Relaxed structures: SiSn

In SiSn, every Sn atom was replaced by C or Ge. Each began in the structure of SiSn, and the atoms and the lattice relaxed within its symmetry.

SiGe (P63mc), held on the lattice of SiSn, relaxed in PBEsol (Quantum ESPRESSO):
{"group": "P6_3mc", "cell": {"a": 4.223, "c": 6.959}, "sites": [["Ge", "2b", "1/3", "2/3", 0.0004], ["Si", "2b", "1/3", "2/3", 0.3756]]}

SiGe (P63mc), held on the lattice of SiSn, relaxed in LDA (CP2K):
{"group": "P6_3mc", "cell": {"a": 4.168, "c": 6.875}, "sites": [["Ge", "2b", "1/3", "2/3", 0.0005], ["Si", "2b", "1/3", "2/3", 0.3755]]}
